Relaxed structures: GaAlNP

In GaAlNP, every Ga atom was replaced by B or As. Each began in the structure of GaAlNP, and the atoms and the lattice relaxed within its symmetry.

GaAlNP (Pmm2), relaxed in optB88-vdW (VASP):
{"group": "Pmm2", "cell": {"a": 3.502, "b": 3.57, "c": 4.945}, "sites": [["Al", "1d", 0.5, 0.5, 0.4478], ["Ga", "1a", 0, 0, 0.0429], ["N", "1b", 0, 0.5, 0.2642], ["P", "1c", 0.5, 0, 0.7451]]}

GaAlNP (Pmm2), relaxed in rSCAN (VASP):
{"group": "Pmm2", "cell": {"a": 3.482, "b": 3.536, "c": 4.899}, "sites": [["Al", "1d", 0.5, 0.5, 0.4468], ["Ga", "1a", 0, 0, 0.043], ["N", "1b", 0, 0.5, 0.2634], ["P", "1c", 0.5, 0, 0.7467]]}

BAlNP (Pmm2), relaxed in r2SCAN (our DFT code):
{"group": "Pmm2", "cell": {"a": 2.72, "b": 3.414, "c": 4.803}, "sites": [["Al", "1d", 0.5, 0.5, 0.5935], ["B", "1a", 0, 0, 0.95], ["N", "1c", 0.5, 0, 0.7754], ["P", "1b", 0, 0.5, 0.1811]]}

BAlNP (Pmm2), relaxed in PBEsol (our DFT code):
{"group": "Pmm2", "cell": {"a": 2.686, "b": 3.454, "c": 4.775}, "sites": [["Al", "1d", 0.5, 0.5, 0.5976], ["B", "1a", 0, 0, 0.9499], ["N", "1c", 0.5, 0, 0.7757], ["P", "1b", 0, 0.5, 0.1767]]}

BAlNP (Pmm2), relaxed in optB88-vdW (VASP):
{"group": "Pmm2", "cell": {"a": 2.734, "b": 3.421, "c": 4.848}, "sites": [["Al", "1d", 0.5, 0.5, 0.5921], ["B", "1a", 0, 0, 0.9503], ["N", "1c", 0.5, 0, 0.7767], ["P", "1b", 0, 0.5, 0.1809]]}

BAlNP (Pmm2), relaxed in rSCAN (VASP):
{"group": "Pmm2", "cell": {"a": 2.716, "b": 3.408, "c": 4.788}, "sites": [["Al", "1d", 0.5, 0.5, 0.5934], ["B", "1a", 0, 0, 0.9501], ["N", "1c", 0.5, 0, 0.7753], ["P", "1b", 0, 0.5, 0.1812]]}

AsAlNP (Pmm2), unstable to distortion according to a learned potential, relaxed in r2SCAN (our DFT code):
{"group": "Pmm2", "cell": {"a": 3.312, "b": 4.21, "c": 4.49}, "sites": [["Al", "1d", 0.5, 0.5, 0.4401], ["As", "1a", 0, 0, 0.0982], ["N", "1b", 0, 0.5, 0.2366], ["P", "1c", 0.5, 0, 0.7252]]}

AsAlNP (Pmm2), unstable to distortion according to a learned potential, relaxed in PBEsol (our DFT code):
{"group": "Pmm2", "cell": {"a": 3.31, "b": 4.202, "c": 4.413}, "sites": [["Al", "1d", 0.5, 0.5, 0.4409], ["As", "1a", 0, 0, 0.1047], ["N", "1b", 0, 0.5, 0.232], ["P", "1c", 0.5, 0, 0.7223]]}

AsAlNP (Pmm2), unstable to distortion according to a learned potential, relaxed in optB88-vdW (VASP):
{"group": "Pmm2", "cell": {"a": 3.339, "b": 4.249, "c": 4.546}, "sites": [["Al", "1d", 0.5, 0.5, 0.4418], ["As", "1a", 0, 0, 0.0965], ["N", "1b", 0, 0.5, 0.2417], ["P", "1c", 0.5, 0, 0.7199]]}

AsAlNP (Pmm2), unstable to distortion according to a learned potential, relaxed in rSCAN (VASP):
{"group": "Pmm2", "cell": {"a": 3.308, "b": 4.197, "c": 4.49}, "sites": [["Al", "1d", 0.5, 0.5, 0.4401], ["As", "1a", 0, 0, 0.0983], ["N", "1b", 0, 0.5, 0.2373], ["P", "1c", 0.5, 0, 0.7242]]}

AsAlNP (Pmm2), held on the lattice of GaAlNP, relaxed in r2SCAN (our DFT code):
{"group": "Pmm2", "cell": {"a": 3.487, "b": 3.537, "c": 4.906}, "sites": [["Al", "1d", 0.5, 0.5, 0.4343], ["As", "1a", 0, 0, 0.073], ["N", "1b", 0, 0.5, 0.2605], ["P", "1c", 0.5, 0, 0.7321]]}

AsAlNP (Pmm2), held on the lattice of GaAlNP, relaxed in PBEsol (our DFT code):
{"group": "Pmm2", "cell": {"a": 3.488, "b": 3.531, "c": 4.896}, "sites": [["Al", "1d", 0.5, 0.5, 0.4336], ["As", "1a", 0, 0, 0.0718], ["N", "1b", 0, 0.5, 0.261], ["P", "1c", 0.5, 0, 0.7336]]}

AsAlNP (Pmm2), held on the lattice of GaAlNP, relaxed in optB88-vdW (VASP):
{"group": "Pmm2", "cell": {"a": 3.502, "b": 3.57, "c": 4.945}, "sites": [["Al", "1d", 0.5, 0.5, 0.4362], ["As", "1a", 0, 0, 0.0693], ["N", "1b", 0, 0.5, 0.268], ["P", "1c", 0.5, 0, 0.7265]]}

AsAlNP (Pmm2), held on the lattice of GaAlNP, relaxed in rSCAN (VASP):
{"group": "Pmm2", "cell": {"a": 3.482, "b": 3.536, "c": 4.898}, "sites": [["Al", "1d", 0.5, 0.5, 0.4344], ["As", "1a", 0, 0, 0.0729], ["N", "1b", 0, 0.5, 0.2614], ["P", "1c", 0.5, 0, 0.7313]]}
